Relaxed structures: MgScIr4Ga2

One point defect at a time was put into MgScIr4Ga2: Mg vacancy; Ga-on-Mg antisite; Ir-on-Ga antisite (site 1 of 2). The perfect cell has 32 atoms. Its lattice was held, and the atoms relaxed.

A neutral Mg vacancy in MgScIr4Ga2 (P4/mmm), 32-atom cell, relaxed in r2SCAN:
{"group": "I4/mmm", "cell": {"a": 8.68, "c": 12.331}, "sites": [["Ga", "4d", 0, 0.5, 0.25], ["Ga", "4e", 0, 0, 0.2538], ["Ga", "8h", 0.2476, 0.2476, 0.5], ["Ir", "16n", 0, 0.2451, 0.3804], ["Ir", "16n", 0, 0.2492, 0.1217], ["Mg", "2a", 0, 0, 0], ["Mg", "4c", 0, 0.5, 0], ["Sc", "8f", 0.25, 0.25, 0.25]]}

A neutral Mg vacancy in MgScIr4Ga2 (P4/mmm), 32-atom cell, relaxed in PBEsol:
{"group": "I4/mmm", "cell": {"a": 8.646, "c": 12.293}, "sites": [["Ga", "4d", 0, 0.5, 0.25], ["Ga", "4e", 0, 0, 0.253], ["Ga", "8h", 0.248, 0.248, 0.5], ["Ir", "16n", 0, 0.2442, 0.3804], ["Ir", "16n", 0, 0.2493, 0.122], ["Mg", "2a", 0, 0, 0], ["Mg", "4c", 0, 0.5, 0], ["Sc", "8f", 0.25, 0.25, 0.25]]}

A neutral Mg vacancy in MgScIr4Ga2 (P4/mmm), 32-atom cell, relaxed in r2SCAN+SOC:
{"group": "I4/mmm", "cell": {"a": 8.683, "c": 12.329}, "sites": [["Ga", "4d", 0, 0.5, 0.25], ["Ga", "4e", 0, 0, 0.2536], ["Ga", "8h", 0.2476, 0.2476, 0.5], ["Ir", "16n", 0, 0.2449, 0.3804], ["Ir", "16n", 0, 0.2491, 0.1217], ["Mg", "2a", 0, 0, 0], ["Mg", "4c", 0, 0.5, 0], ["Sc", "8f", 0.25, 0.25, 0.25]]}

A neutral Ga-on-Mg antisite in MgScIr4Ga2 (P4/mmm), 32-atom cell, relaxed in r2SCAN:
{"group": "I4/mmm", "cell": {"a": 8.68, "c": 12.331}, "sites": [["Ga", "2b", 0, 0, 0.5], ["Ga", "4d", 0, 0.5, 0.25], ["Ga", "4e", 0, 0, 0.2461], ["Ga", "8h", 0.2466, 0.2466, 0], ["Ir", "16n", 0, 0.2448, 0.3797], ["Ir", "16n", 0, 0.2508, 0.1227], ["Mg", "2a", 0, 0, 0], ["Mg", "4c", 0, 0.5, 0], ["Sc", "8f", 0.25, 0.25, 0.25]]}

A neutral Ga-on-Mg antisite in MgScIr4Ga2 (P4/mmm), 32-atom cell, relaxed in PBEsol:
{"group": "I4/mmm", "cell": {"a": 8.646, "c": 12.293}, "sites": [["Ga", "2b", 0, 0, 0.5], ["Ga", "4d", 0, 0.5, 0.25], ["Ga", "4e", 0, 0, 0.2462], ["Ga", "8h", 0.2467, 0.2467, 0], ["Ir", "16n", 0, 0.2447, 0.3795], ["Ir", "16n", 0, 0.2509, 0.123], ["Mg", "2a", 0, 0, 0], ["Mg", "4c", 0, 0.5, 0], ["Sc", "8f", 0.25, 0.25, 0.25]]}

A neutral Ga-on-Mg antisite in MgScIr4Ga2 (P4/mmm), 32-atom cell, relaxed in r2SCAN+SOC:
{"group": "I4/mmm", "cell": {"a": 8.683, "c": 12.329}, "sites": [["Ga", "2b", 0, 0, 0.5], ["Ga", "4d", 0, 0.5, 0.25], ["Ga", "4e", 0, 0, 0.2461], ["Ga", "8h", 0.2466, 0.2466, 0], ["Ir", "16n", 0, 0.2448, 0.3798], ["Ir", "16n", 0, 0.2508, 0.1226], ["Mg", "2a", 0, 0, 0], ["Mg", "4c", 0, 0.5, 0], ["Sc", "8f", 0.25, 0.25, 0.25]]}

A neutral Ir-on-Ga antisite (site 1 of 2) in MgScIr4Ga2 (P4/mmm), 32-atom cell, relaxed in r2SCAN:
{"group": "I4/mmm", "cell": {"a": 8.68, "c": 12.331}, "sites": [["Ga", "2b", 0, 0, 0.5], ["Ga", "4c", 0, 0.5, 0], ["Ga", "8f", 0.25, 0.25, 0.25], ["Ir", "2a", 0, 0, 0], ["Ir", "16n", 0, 0.2497, 0.377], ["Ir", "16n", 0, 0.2519, 0.1223], ["Mg", "8h", 0.2497, 0.2497, 0], ["Sc", "4d", 0, 0.5, 0.25], ["Sc", "4e", 0, 0, 0.249]]}

A neutral Ir-on-Ga antisite (site 1 of 2) in MgScIr4Ga2 (P4/mmm), 32-atom cell, relaxed in PBEsol:
{"group": "I4/mmm", "cell": {"a": 8.646, "c": 12.293}, "sites": [["Ga", "2b", 0, 0, 0.5], ["Ga", "4c", 0, 0.5, 0], ["Ga", "8f", 0.25, 0.25, 0.25], ["Ir", "2a", 0, 0, 0], ["Ir", "16n", 0, 0.2498, 0.3767], ["Ir", "16n", 0, 0.2516, 0.1225], ["Mg", "8h", 0.2498, 0.2498, 0], ["Sc", "4d", 0, 0.5, 0.25], ["Sc", "4e", 0, 0, 0.2491]]}

A neutral Ir-on-Ga antisite (site 1 of 2) in MgScIr4Ga2 (P4/mmm), 32-atom cell, relaxed in r2SCAN+SOC:
{"group": "I4/mmm", "cell": {"a": 8.683, "c": 12.329}, "sites": [["Ga", "2b", 0, 0, 0.5], ["Ga", "4c", 0, 0.5, 0], ["Ga", "8f", 0.25, 0.25, 0.25], ["Ir", "2a", 0, 0, 0], ["Ir", "16n", 0, 0.2497, 0.377], ["Ir", "16n", 0, 0.2521, 0.1222], ["Mg", "8h", 0.2499, 0.2499, 0], ["Sc", "4d", 0, 0.5, 0.25], ["Sc", "4e", 0, 0, 0.2488]]}
